Trigonal Na2TlInF6 from first principles

The starting structure is a calculated one from the Alexandria database (agm004957269).

Method
We optimised the atoms and lattice with plane-wave r2SCAN in our DFT code, keeping the symmetry. We then ran the hybrid HSE06 (our DFT code) on the result. For comparison we relaxed it with PBEsol (our DFT code).

Computing times, on virtual CPUs of a shared AMD EPYC server
Method | k-points | One run
r2SCAN (our DFT code) | 5×5×5 | 43 s on 1 CPU
PBEsol (our DFT code) | 5×5×5 | 24 s on 1 CPU
MS0 (VASP) | 5×5×5 | not given
r2SCAN+D4 (our DFT code) | 5×5×5 | 27 s on 1 CPU
HSE06 (our DFT code) | 3×3×3 | 52 s on 1 CPU
CAM-B3LYP (our DFT code) | 3×3×3 | 80 s on 1 CPU
HSE06+BSE (VASP) | 5×5×5 | not given
One run is the wall time to compute the 10-atom cell from scratch, at fixed geometry with those k-points, plus any analysis of its bands, orbitals and charges, which differs between methods. The time of a method with +BSE in its name includes its semilocal bands and screening, but not the run whose gap it borrows.

Spin-orbit coupling is left out of the properties listed below, though the crystal holds Tl.

Structure
data_Na2TlInF6
_symmetry_space_group_name_H-M 'R3'
_symmetry_Int_Tables_number 146
_cell_length_a 5.886
_cell_length_b 5.886
_cell_length_c 15.897
_cell_angle_alpha 90
_cell_angle_beta 90
_cell_angle_gamma 120
loop_
_atom_site_label
_atom_site_fract_x
_atom_site_fract_y
_atom_site_fract_z
F1 0.3586 0.0209 0.0835
F2 0.0359 0.5967 0.2673
Na1 0 0 0.0029
Na2 0 0 0.4856
In1 0 0 0.6876
Tl1 0 0 0.2171

Properties
Property | r2SCAN | HSE06 | PBEsol
Band gap (eV) | 4.45 | 5.24 | 3.85
Formation energy (eV/atom) | −2.705 | n/a | −2.453
Volume per atom (Å³) | 15.90 | n/a | 16.17
Mean static permittivity | 7.8 | n/a | 8.2
Bulk modulus (GPa) | n/a | n/a | 33
Harmonic-mean electron mass (m_e) | 0.804 | n/a | 0.794

In r2SCAN the gap is indirect; the valence edge is mainly Tl s and F p. CAM-B3LYP typically makes a semiconductor's gap 2.5 eV too wide. The hybrid CAM-B3LYP in our DFT code disagrees on the band gap, giving 8.12 eV. Excitons were added by the Bethe-Salpeter equation (HSE06+BSE, in VASP), on PBEsol bands moved rigidly to the gap of HSE06. In tests, such excitons' binding energies lay up to 35% above those of published calculations. The ions are held still. In a polar crystal their screening weakens the real binding, at times severalfold if it is well under 1 eV. The equation's k-mesh and limited bands can put its refractive index 5% off, or 10% near the absorption edge. HSE06's gap is often 1 to 3 eV too narrow in a wide-gap crystal, and about 1 eV in a thin film, which puts the excitons too low by as much, and an index up to 15% too high. In HSE06+BSE, the lowest direct exciton's binding energy is 1.28 eV, the lowest bright exciton's energy is 4.18 eV and the mean refractive index at 589 nm is 1.74. The binding energy counts from the smallest direct gap, and that exciton is bright.

Stability
At 0 K, r2SCAN finds no imaginary vibration at the zone centre.